Mg2LaSmCu4 (P-6m2)

Mg2LaSmCu4 was built from MgLaCu2 (P63/mmc) by making a 1 + 1 superlattice of La and Sm (0001) planes.

Method
We optimised the atoms and lattice with plane-wave PBEsol in our DFT code, keeping the symmetry. We then ran the hybrid HSE06 (our DFT code) and r2SCAN (VASP) on the result. For comparison we relaxed it with the machine-learned potential SevenNet-0.

Computing times, on virtual CPUs of a shared AMD EPYC server
Method | k-points | One run
PBEsol (our DFT code) | 9×9×4 | 3.4 min on 2 CPUs
r2SCAN (VASP) | 9×9×4 | not given
HISS (our DFT code) | 9×9×4 | 9.3 min on 16 CPUs
HSE06 (our DFT code) | 9×9×4 | 6.5 min on 16 CPUs
SevenNet-0 | n/a | under 1 s on 1 CPU
One run is the wall time to compute the 8-atom cell from scratch, at fixed geometry with those k-points, plus any analysis of its bands, orbitals and charges, which differs between methods.

PBEsol: Without U the 4f levels lie too near the Fermi level. HSE06: An open 4f shell can settle in one of several states, which need not be the lowest. r2SCAN: Without U the 4f levels lie too near the Fermi level. HSE06 tends to make a metal's bands too wide and its moments too large, so a GGA is often nearer to measurement. The density of states is a broadened average over interpolated bands, and can be 20% or more from the value at the Fermi level itself. Bulk Mg2LaSmCu4 (1 + 1 superlattice) was computed with parallel spins. At its relaxed geometry under PBEsol, the lower of two antiparallel starts ends within 15 meV per magnetic atom, so the true order is left open.

Structure
Hexagonal, P-6m2 (No. 187), with a = 4.569 Å, c = 8.639 Å
Mg 2g (0, 0, 0.241)
Cu 2h (1/3, 2/3, 0.328), 2i (2/3, 1/3, 0.163)
Sm 1c (1/3, 2/3, 0)
La 1f (2/3, 1/3, 1/2)

Properties
Formation energy (eV/atom): PBEsol gives −0.112, SevenNet-0 gives −0.205
Spin moment per atom (μB): PBEsol gives 0.76, HSE06 gives 0.79, r2SCAN gives 0.80
Volume per atom (Å³): PBEsol gives 19.53, SevenNet-0 gives 20.02
Bulk modulus (GPa): SevenNet-0 gives 63
Density of states within 0.4 eV of E_F (states/eV per atom): PBEsol gives 1.50, HSE06 gives 0.58, r2SCAN gives 0.96

It has no band gap in PBEsol, and the states at the Fermi level are mainly Sm f. It has none in HISS or HSE06 either.

Stability
At 0 K, SevenNet-0 finds no imaginary vibration in a supercell of 64 atoms.